Relaxed structures: TaRh2Ni

One point defect at a time was put into TaRh2Ni: Ni vacancy; Ta vacancy. The perfect cell has 32 atoms. Its lattice was held, and the atoms relaxed.

TaRh2Ni (I4/mmm), relaxed in PBEsol (VASP):
{"group": "I4/mmm", "cell": {"a": 3.871, "c": 7.291}, "sites": [["Ni", "2b", 0, 0, 0.5], ["Rh", "4d", 0, 0.5, 0.25], ["Ta", "2a", 0, 0, 0]]}

A neutral Ni vacancy in TaRh2Ni (I4/mmm), 32-atom cell, relaxed in r2SCAN (VASP):
{"group": "I4/mmm", "cell": {"a": 7.81, "c": 14.573}, "sites": [["Ni", "2a", 0, 0, 0], ["Ni", "4c", 0, 0.5, 0], ["Ni", "8f", 0.25, 0.25, 0.25], ["Rh", "16n", 0, 0.249, 0.1243], ["Rh", "16n", 0, 0.2512, 0.3752], ["Ta", "4d", 0, 0.5, 0.25], ["Ta", "4e", 0, 0, 0.2516], ["Ta", "8h", 0.2483, 0.2483, 0.5]]}

A neutral Ni vacancy in TaRh2Ni (I4/mmm), 32-atom cell, relaxed in PBEsol (VASP):
{"group": "I4/mmm", "cell": {"a": 7.743, "c": 14.582}, "sites": [["Ni", "2a", 0, 0, 0], ["Ni", "4c", 0, 0.5, 0], ["Ni", "8f", 0.25, 0.25, 0.25], ["Rh", "16n", 0, 0.2489, 0.1242], ["Rh", "16n", 0, 0.2511, 0.3751], ["Ta", "4d", 0, 0.5, 0.25], ["Ta", "4e", 0, 0, 0.2516], ["Ta", "8h", 0.248, 0.248, 0.5]]}

A neutral Ta vacancy in TaRh2Ni (I4/mmm), 32-atom cell, relaxed in r2SCAN (VASP):
{"group": "I4/mmm", "cell": {"a": 7.81, "c": 14.573}, "sites": [["Ni", "4d", 0, 0.5, 0.25], ["Ni", "4e", 0, 0, 0.2493], ["Ni", "8h", 0.2474, 0.2474, 0.5], ["Rh", "16n", 0, 0.2422, 0.1219], ["Rh", "16n", 0, 0.2508, 0.3743], ["Ta", "2b", 0, 0, 0.5], ["Ta", "4c", 0, 0.5, 0], ["Ta", "8f", 0.25, 0.25, 0.25]]}

A neutral Ta vacancy in TaRh2Ni (I4/mmm), 32-atom cell, relaxed in PBEsol (VASP):
{"group": "I4/mmm", "cell": {"a": 7.743, "c": 14.582}, "sites": [["Ni", "4d", 0, 0.5, 0.25], ["Ni", "4e", 0, 0, 0.2492], ["Ni", "8h", 0.2473, 0.2473, 0.5], ["Rh", "16n", 0, 0.2424, 0.1219], ["Rh", "16n", 0, 0.2509, 0.3743], ["Ta", "2b", 0, 0, 0.5], ["Ta", "4c", 0, 0.5, 0], ["Ta", "8f", 0.25, 0.25, 0.25]]}
